SrBi2HfS6 (R3)

SrBi2HfS6 was built from SrBi2HfO6 (R3) by replacing O by S.

How was it computed?
Structure relaxed by r2SCAN in the program VASP. Also run on that structure: the hybrid HSE06 (VASP). Relaxed separately: PBEsol (VASP).

Computing times, on virtual CPUs of a shared Intel Xeon server
Method | k-points | One run
r2SCAN (VASP) | 5×5×5 | 3.8 min on 6 CPUs
PBEsol (VASP) | 5×5×5 | 3.8 min on 2 CPUs
SCAN (VASP) | 5×5×5 | 13 min on 2 CPUs
r2SCANh (VASP) | 3×3×3 | 6.2 min on 16 CPUs
HSE06 (VASP) | 3×3×3 | 7.8 min on 16 CPUs
One run is the wall time to compute the 10-atom cell from scratch, at fixed geometry with those k-points, plus any analysis of its bands, orbitals and charges, which differs between methods.

Spin-orbit coupling is left out of the properties listed below, though the crystal holds Bi. The formation energy's elemental references include the S8 molecule.

Where are the atoms?
The crystal is trigonal (R3). Its primitive cell in fractional coordinates:
a, b, c = 7.411, 7.411, 7.411 Å; α, β, γ = 56.48°, 56.48°, 56.48°
S 0.2228 0.5803 0.8431
S 0.5803 0.8431 0.2228
S 0.8431 0.2228 0.5803
S 0.4061 0.1021 0.6591
S 0.1021 0.6591 0.4061
S 0.6591 0.4061 0.1021
Sr 0.9909 0.9909 0.9909
Hf 0.4811 0.4811 0.4811
Bi 0.7872 0.7872 0.7872
Bi 0.2811 0.2811 0.2811

Sr has 6 S at 2.90 to 3.04 Å; Hf has 6 S at 2.52 to 2.60 Å; Bi has 6 S at 2.75 to 2.87 Å.

What is known of its stability?
At 0 K, the machine-learned potential MACE-MPA-0 finds no imaginary vibration in a supercell of 80 atoms.

What does the calculation predict?
Band gap (eV): r2SCAN gives 1.99, HSE06 gives 2.33, PBEsol gives 1.69
Formation energy (eV/atom): r2SCAN gives −1.211, PBEsol gives −1.066
Volume per atom (Å³): r2SCAN gives 26.43, PBEsol gives 25.77
Harmonic-mean hole mass (m_e): r2SCAN gives 0.58, PBEsol gives 0.60

In r2SCAN the valence edge is mainly S p; the conduction edge is mainly Bi p and Hf d.